Crystal record: Lu6As3Sb2Bi (C2/m)

Lu6As3Sb2Bi was built from Sc6As3Sb2Bi (C2/m) by replacing Sc by Lu.

How was it computed?
VASP relaxed the cell in r2SCAN, with PBE PAW potentials (As, Sb, Lu, Bi_d), a 500 eV cutoff, Gaussian smearing of 0.1 eV. That geometry also served for BEEF-vdW (VASP). A copy was also relaxed with PBEsol (VASP) and the machine-learned potential SevenNet-0.

Computing times, on virtual CPUs of a shared AMD EPYC server
Method | k-points | One run
r2SCAN (VASP) | 8×4×8 | not given
r2SCAN (GPAW) | 8×4×8 | 74 min on 8 CPUs
PBEsol (VASP) | 8×4×8 | not given
BEEF-vdW (VASP) | 8×4×8 | not given
SevenNet-0 | n/a | under 1 s on 1 CPU
One run is the wall time to compute the 12-atom cell from scratch, at fixed geometry with those k-points, plus any analysis of its bands, orbitals and charges, which differs between methods.

BEEF-vdW is a GGA with nonlocal correlation for dispersion forces, fitted with surface chemistry in mind. The density of states is a broadened average over interpolated bands, and can be 20% or more from the value at the Fermi level itself.

Where are the atoms?
The crystal is monoclinic (C2/m). Its primitive cell in POSCAR format:
Lu6As3Sb2Bi
1.0
0 4.1554 0
-2.0763 0 8.1233
9.1229 -2.0777 0.0625
Lu As Sb Bi
6 3 2 1
Direct
0.1633 0.5929 0.3266
0.8367 0.4071 0.6734
0.1723 0.0747 0.3446
0.8277 0.9253 0.6554
0.496 0.2638 0.992
0.504 0.7362 0.008
0 0.5 0
0.3335 0.1671 0.667
0.6665 0.8329 0.333
0.3335 0.6667 0.667
0.6665 0.3333 0.333
0 0 0

What does the calculation predict?
Formation energy (eV/atom): r2SCAN gives −1.386, PBEsol gives −1.173, SevenNet-0 gives −1.195
Volume per atom (Å³): r2SCAN gives 25.71, PBEsol gives 24.75, SevenNet-0 gives 25.70
Bulk modulus (GPa): SevenNet-0 gives 69
Density of states within 0.4 eV of E_F (states/eV per atom): r2SCAN gives 0.12, PBEsol gives 0.18, BEEF-vdW gives 0.16

It has no band gap in r2SCAN.

What is known of its stability?
At 0 K, SevenNet-0 finds no imaginary vibration in a supercell of 24 atoms.